Relaxed structures: YScGe2O7

In YScGe2O7, every Y atom was replaced by Al, In or Lu. Each began in the structure of YScGe2O7, and the atoms and the lattice relaxed within its symmetry.

YScGe2O7 (C2), relaxed in PBEsol (VASP):
{"group": "C2", "cell": {"a": 6.791, "b": 8.818, "c": 4.89, "beta": 101.42}, "sites": [["Ge", "4c", 0.2299, 0.2939, 0.4129], ["O", "2b", 0, 0.235, 0.5], ["O", "4c", 0.0988, 0.8011, 0.2685], ["O", "4c", 0.2156, 0.4611, 0.2153], ["O", "4c", 0.2389, 0.6359, 0.7944], ["Sc", "2a", 0, 0.6098, 0], ["Y", "2a", 0, 0.0011, 0]]}

AlScGe2O7 (C2), relaxed in PBEsol (VASP):
{"group": "C2", "cell": {"a": 6.311, "b": 8.383, "c": 4.801, "beta": 101.01}, "sites": [["Al", "2a", 0, 0.9728, 0], ["Ge", "4c", 0.2364, 0.2928, 0.4062], ["O", "2b", 0, 0.3684, 0.5], ["O", "4c", 0.0878, 0.7839, 0.2596], ["O", "4c", 0.2038, 0.1155, 0.2121], ["O", "4c", 0.2336, 0.9588, 0.811], ["Sc", "2a", 0, 0.5868, 0]]}

InScGe2O7 (C2), relaxed in r2SCAN (VASP):
{"group": "C2", "cell": {"a": 6.662, "b": 8.773, "c": 4.936, "beta": 102.68}, "sites": [["Ge", "4c", 0.2334, 0.2945, 0.4064], ["In", "2a", 0, 0.9914, 0], ["O", "2b", 0, 0.2658, 0.5], ["O", "4c", 0.09, 0.7964, 0.2715], ["O", "4c", 0.2278, 0.4615, 0.21], ["O", "4c", 0.2476, 0.1304, 0.2049], ["Sc", "2a", 0, 0.6071, 0]]}

InScGe2O7 (C2), relaxed in PBEsol (VASP):
{"group": "C2", "cell": {"a": 6.626, "b": 8.778, "c": 4.934, "beta": 102.54}, "sites": [["Ge", "4c", 0.2347, 0.2948, 0.4053], ["In", "2a", 0, 0.9917, 0], ["O", "2b", 0, 0.2635, 0.5], ["O", "4c", 0.087, 0.7963, 0.2714], ["O", "4c", 0.2269, 0.4627, 0.209], ["O", "4c", 0.2487, 0.1299, 0.204], ["Sc", "2a", 0, 0.6073, 0]]}

LuScGe2O7 (C2), relaxed in r2SCAN (VASP):
{"group": "C2", "cell": {"a": 6.749, "b": 8.828, "c": 4.911, "beta": 101.93}, "sites": [["Ge", "4c", 0.2303, 0.2939, 0.4099], ["Lu", "2a", 0, 0.9963, 0], ["O", "2b", 0, 0.2445, 0.5], ["O", "4c", 0.0975, 0.8004, 0.2705], ["O", "4c", 0.2208, 0.4603, 0.2133], ["O", "4c", 0.244, 0.635, 0.7952], ["Sc", "2a", 0, 0.6098, 0]]}

InScGe2O7 (C2), held on the lattice of YScGe2O7, relaxed in r2SCAN (VASP):
{"group": "C2", "cell": {"a": 6.829, "b": 8.845, "c": 4.895, "beta": 101.54}, "sites": [["Ge", "4c", 0.2318, 0.2944, 0.4087], ["In", "2a", 0, 0.9914, 0], ["O", "2b", 0, 0.2711, 0.5], ["O", "4c", 0.0942, 0.7949, 0.2708], ["O", "4c", 0.229, 0.4603, 0.2089], ["O", "4c", 0.2461, 0.1312, 0.2039], ["Sc", "2a", 0, 0.6058, 0]]}

InScGe2O7 (C2), held on the lattice of YScGe2O7, relaxed in PBEsol (VASP):
{"group": "C2", "cell": {"a": 6.79, "b": 8.818, "c": 4.89, "beta": 101.42}, "sites": [["Ge", "4c", 0.2332, 0.2947, 0.4084], ["In", "2a", 0, 0.9925, 0], ["O", "2b", 0, 0.2671, 0.5], ["O", "4c", 0.0913, 0.7951, 0.2702], ["O", "4c", 0.228, 0.4619, 0.2085], ["O", "4c", 0.2478, 0.1305, 0.2032], ["Sc", "2a", 0, 0.6059, 0]]}
